Relaxed structures: C6H7NO3

Hydrostatic pressure was applied to C6H7NO3. The atoms and the lattice relaxed at each pressure.

C6H7NO3 (P21/m), relaxed in r2SCAN+rVV10:
{"group": "P2_1/m", "cell": {"a": 5.762, "b": 6.026, "c": 8.717, "beta": 92.33}, "sites": [["C", "2e", 0.0645, 0.75, 0.7608], ["C", "2e", 0.1706, 0.75, 0.472], ["C", "2e", 0.2251, 0.75, 0.6321], ["C", "2e", 0.2635, 0.25, 0.931], ["C", "2e", 0.3818, 0.75, 0.4081], ["C", "2e", 0.4426, 0.75, 0.2463], ["H", "2e", 0.0012, 0.75, 0.4146], ["H", "2e", 0.0753, 0.25, 0.9243], ["H", "2e", 0.1631, 0.75, 0.8701], ["H", "4f", 0.0484, 0.1043, 0.2451], ["H", "4f", 0.3305, 0.102, 0.9892], ["N", "2e", 0.4514, 0.75, 0.6605], ["O", "2e", 0.2956, 0.75, 0.1423], ["O", "2e", 0.3301, 0.25, 0.7725], ["O", "2e", 0.4471, 0.25, 0.4824]]}

C6H7NO3 (P21/m), at 1.5 GPa, relaxed in r2SCAN+D3(BJ):
{"group": "P2_1/m", "cell": {"a": 5.649, "b": 5.841, "c": 8.581, "beta": 93.04}, "sites": [["C", "2e", 0.0601, 0.75, 0.7645], ["C", "2e", 0.1666, 0.75, 0.4723], ["C", "2e", 0.2227, 0.75, 0.6351], ["C", "2e", 0.2638, 0.25, 0.9354], ["C", "2e", 0.3816, 0.75, 0.4087], ["C", "2e", 0.4424, 0.75, 0.2452], ["H", "2e", 0.0061, 0.25, 0.587], ["H", "2e", 0.0724, 0.25, 0.9292], ["H", "2e", 0.1616, 0.75, 0.8756], ["H", "4f", 0.0548, 0.1, 0.242], ["H", "4f", 0.3335, 0.0977, 0.994], ["N", "2e", 0.4537, 0.75, 0.6654], ["O", "2e", 0.2911, 0.75, 0.1393], ["O", "2e", 0.3268, 0.25, 0.774], ["O", "2e", 0.4434, 0.25, 0.4792]]}

C6H7NO3 (P21/m), at 1.5 GPa, relaxed in rVV10:
{"group": "P2_1/m", "cell": {"a": 5.674, "b": 5.873, "c": 8.582, "beta": 93.81}, "sites": [["C", "2e", 0.0566, 0.75, 0.7647], ["C", "2e", 0.1653, 0.75, 0.4723], ["C", "2e", 0.2209, 0.75, 0.6366], ["C", "2e", 0.2652, 0.25, 0.9361], ["C", "2e", 0.3806, 0.75, 0.4097], ["C", "2e", 0.4402, 0.75, 0.2457], ["H", "2e", 0.0082, 0.25, 0.5887], ["H", "2e", 0.0732, 0.25, 0.9281], ["H", "2e", 0.1572, 0.75, 0.8779], ["H", "4f", 0.0587, 0.0998, 0.2433], ["H", "4f", 0.3356, 0.0972, 0.9952], ["N", "2e", 0.4526, 0.75, 0.6704], ["O", "2e", 0.2872, 0.75, 0.1377], ["O", "2e", 0.3271, 0.25, 0.7727], ["O", "2e", 0.4421, 0.25, 0.4757]]}

C6H7NO3 (P21/m), at 1.5 GPa, relaxed in r2SCAN+rVV10:
{"group": "P2_1/m", "cell": {"a": 5.635, "b": 5.799, "c": 8.578, "beta": 93.04}, "sites": [["C", "2e", 0.0601, 0.75, 0.765], ["C", "2e", 0.1667, 0.75, 0.4725], ["C", "2e", 0.2231, 0.75, 0.6354], ["C", "2e", 0.2629, 0.25, 0.9356], ["C", "2e", 0.3825, 0.75, 0.4092], ["C", "2e", 0.4435, 0.75, 0.2456], ["H", "2e", 0.0066, 0.25, 0.587], ["H", "2e", 0.0709, 0.25, 0.9298], ["H", "2e", 0.1622, 0.75, 0.8762], ["H", "4f", 0.0553, 0.0987, 0.2415], ["H", "4f", 0.3333, 0.0963, 0.9941], ["N", "2e", 0.4546, 0.75, 0.6659], ["O", "2e", 0.2914, 0.75, 0.1397], ["O", "2e", 0.3252, 0.25, 0.7739], ["O", "2e", 0.442, 0.25, 0.4788]]}

C6H7NO3 (P21/m), at 3 GPa, relaxed in r2SCAN+D3(BJ):
{"group": "P2_1/m", "cell": {"a": 5.559, "b": 5.691, "c": 8.494, "beta": 93.55}, "sites": [["C", "2e", 0.0578, 0.75, 0.7673], ["C", "2e", 0.1646, 0.75, 0.4729], ["C", "2e", 0.2221, 0.75, 0.6374], ["C", "2e", 0.264, 0.25, 0.9384], ["C", "2e", 0.383, 0.75, 0.4099], ["C", "2e", 0.4435, 0.75, 0.2453], ["H", "2e", 0.0109, 0.25, 0.588], ["H", "2e", 0.0699, 0.25, 0.9333], ["H", "2e", 0.1619, 0.75, 0.8796], ["H", "4f", 0.0589, 0.0961, 0.2396], ["H", "4f", 0.3364, 0.0938, 0.997], ["N", "2e", 0.4568, 0.75, 0.6693], ["O", "2e", 0.2881, 0.75, 0.1384], ["O", "2e", 0.3229, 0.25, 0.7748], ["O", "2e", 0.4388, 0.25, 0.4763]]}

C6H7NO3 (P21/m), at 3 GPa, relaxed in rVV10:
{"group": "P2_1/m", "cell": {"a": 5.588, "b": 5.729, "c": 8.504, "beta": 94.23}, "sites": [["C", "2e", 0.0543, 0.75, 0.7677], ["C", "2e", 0.1635, 0.75, 0.4735], ["C", "2e", 0.2203, 0.75, 0.6392], ["C", "2e", 0.2654, 0.25, 0.9384], ["C", "2e", 0.382, 0.75, 0.4114], ["C", "2e", 0.4414, 0.75, 0.2465], ["H", "2e", 0.0126, 0.25, 0.5889], ["H", "2e", 0.0709, 0.25, 0.9317], ["H", "2e", 0.1572, 0.75, 0.882], ["H", "4f", 0.0627, 0.096, 0.2406], ["H", "4f", 0.3384, 0.0935, 0.9975], ["N", "2e", 0.4556, 0.75, 0.6744], ["O", "2e", 0.2846, 0.75, 0.1375], ["O", "2e", 0.3233, 0.25, 0.7729], ["O", "2e", 0.4377, 0.25, 0.4726]]}

C6H7NO3 (P21/m), at 3 GPa, relaxed in r2SCAN+rVV10:
{"group": "P2_1/m", "cell": {"a": 5.548, "b": 5.66, "c": 8.492, "beta": 93.56}, "sites": [["C", "2e", 0.0579, 0.75, 0.7675], ["C", "2e", 0.1648, 0.75, 0.473], ["C", "2e", 0.2225, 0.75, 0.6375], ["C", "2e", 0.2632, 0.25, 0.9386], ["C", "2e", 0.3839, 0.75, 0.4103], ["C", "2e", 0.4446, 0.75, 0.2457], ["H", "2e", 0.0112, 0.25, 0.5881], ["H", "2e", 0.0685, 0.25, 0.9339], ["H", "2e", 0.1626, 0.75, 0.8799], ["H", "4f", 0.0592, 0.0951, 0.2393], ["H", "4f", 0.3361, 0.0927, 0.9971], ["N", "2e", 0.4578, 0.75, 0.6696], ["O", "2e", 0.2886, 0.75, 0.1388], ["O", "2e", 0.3214, 0.25, 0.7746], ["O", "2e", 0.4375, 0.25, 0.4759]]}

C6H7NO3 (P21/m), at 6 GPa, relaxed in r2SCAN+D3(BJ):
{"group": "P2_1/m", "cell": {"a": 5.43, "b": 5.495, "c": 8.379, "beta": 94.28}, "sites": [["C", "2e", 0.0556, 0.75, 0.7708], ["C", "2e", 0.1626, 0.75, 0.4737], ["C", "2e", 0.2221, 0.75, 0.6404], ["C", "2e", 0.2649, 0.25, 0.9427], ["C", "2e", 0.386, 0.75, 0.4117], ["C", "2e", 0.4458, 0.75, 0.2458], ["H", "2e", 0.0168, 0.25, 0.5895], ["H", "2e", 0.067, 0.25, 0.9398], ["H", "2e", 0.1641, 0.75, 0.8845], ["H", "4f", 0.0635, 0.0908, 0.2364], ["H", "4f", 0.3413, 0.0885, 0.0011], ["N", "2e", 0.4626, 0.75, 0.6747], ["O", "2e", 0.2839, 0.75, 0.1378], ["O", "2e", 0.3167, 0.25, 0.776], ["O", "2e", 0.431, 0.25, 0.4722]]}

C6H7NO3 (P21/m), at 6 GPa, relaxed in rVV10:
{"group": "P2_1/m", "cell": {"a": 5.465, "b": 5.533, "c": 8.399, "beta": 94.8}, "sites": [["C", "2e", 0.0528, 0.75, 0.7712], ["C", "2e", 0.1622, 0.75, 0.4746], ["C", "2e", 0.2209, 0.75, 0.6422], ["C", "2e", 0.2659, 0.25, 0.9425], ["C", "2e", 0.3854, 0.75, 0.4133], ["C", "2e", 0.4442, 0.75, 0.2471], ["H", "2e", 0.0176, 0.25, 0.5898], ["H", "2e", 0.0677, 0.25, 0.9382], ["H", "2e", 0.1598, 0.75, 0.8867], ["H", "4f", 0.0665, 0.0907, 0.2372], ["H", "4f", 0.3427, 0.0883, 0.0013], ["N", "2e", 0.4615, 0.75, 0.6793], ["O", "2e", 0.2814, 0.75, 0.1374], ["O", "2e", 0.3168, 0.25, 0.7741], ["O", "2e", 0.4298, 0.25, 0.4689]]}

C6H7NO3 (P21/m), at 6 GPa, relaxed in r2SCAN+rVV10:
{"group": "P2_1/m", "cell": {"a": 5.422, "b": 5.474, "c": 8.38, "beta": 94.28}, "sites": [["C", "2e", 0.0558, 0.75, 0.7708], ["C", "2e", 0.1629, 0.75, 0.4737], ["C", "2e", 0.2225, 0.75, 0.6404], ["C", "2e", 0.2642, 0.25, 0.9429], ["C", "2e", 0.3869, 0.75, 0.4121], ["C", "2e", 0.4468, 0.75, 0.2461], ["H", "2e", 0.0168, 0.25, 0.5897], ["H", "2e", 0.0658, 0.25, 0.9404], ["H", "2e", 0.1649, 0.75, 0.8846], ["H", "4f", 0.0637, 0.0899, 0.2363], ["H", "4f", 0.3411, 0.0877, 0.0013], ["N", "2e", 0.4634, 0.75, 0.6748], ["O", "2e", 0.2844, 0.75, 0.1382], ["O", "2e", 0.3153, 0.25, 0.7759], ["O", "2e", 0.4297, 0.25, 0.472]]}
